Computed properties of Mg2Sn2Pb2Te5S (C2)

Mg2Sn2Pb2Te5S was modelled from CaPb2Te3 (Immm) by replacing 50% of the Pb by Sn in an ordered pattern, then replacing Ca by Mg, then replacing 16.7% of the Te by S in an ordered pattern.

The geometry is from r2SCAN (our DFT code, 500 eV cutoff) under symmetry constraints. Single-point runs followed with the hybrid HSE06 (VASP). Values from PBEsol (our DFT code) follow a separate relaxation.

Computing times, on virtual CPUs of a shared AMD EPYC server
Method | k-points | One run
r2SCAN (our DFT code) | 4×4×3 | 95 s on 1 CPU
PBEsol (our DFT code) | 4×4×3 | 65 s on 1 CPU
r2SCAN+rVV10 (our DFT code) | 4×4×3 | 62 s on 1 CPU
mBEEF (VASP) | 4×4×3 | not given
PBEsol0 (VASP) | 2×2×2 | not given
HSE06 (VASP) | 2×2×2 | not given
One run is the wall time to compute the 12-atom cell from scratch, at fixed geometry with those k-points, plus any analysis of its bands, orbitals and charges, which differs between methods.

A machine-learned potential finds that this structure, once disturbed, distorts and gains at least 11 meV per atom. Spin-orbit coupling is left out of the properties listed below, though the crystal holds Pb and Te. The formation energy's elemental references include the S8 molecule.

data_Mg2Sn2Pb2Te5S
_symmetry_space_group_name_H-M 'C2'
_symmetry_Int_Tables_number 5
_cell_length_a 7.677
_cell_length_b 13.23
_cell_length_c 7.669
_cell_angle_alpha 90
_cell_angle_beta 111.2
_cell_angle_gamma 90
loop_
_atom_site_label
_atom_site_fract_x
_atom_site_fract_y
_atom_site_fract_z
Mg1 0.2797 0.2477 0.2213
S1 0 0.7622 0
Te1 0 0.2547 0.5
Te2 0 0.0998 0
Te3 0 0.5997 0.5
Te4 0 0.3975 0
Te5 0 0.906 0.5
Sn1 0.2397 0.9074 0.239
Pb1 0.2476 0.5849 0.2509

Band gap (eV): r2SCAN gives 0.59, HSE06 gives 0.70, PBEsol gives 0.25
Formation energy (eV/atom): r2SCAN gives −0.585, PBEsol gives −0.501
Volume per atom (Å³): r2SCAN gives 30.26, PBEsol gives 29.11
Harmonic-mean electron mass (m_e): r2SCAN gives 0.250

In r2SCAN the gap is indirect; the valence edge is mainly Te p; the conduction edge is mainly Mg s and Pb p.

At 0 K, r2SCAN finds it unstable, with imaginary vibration at the zone centre (down to 83i cm⁻¹).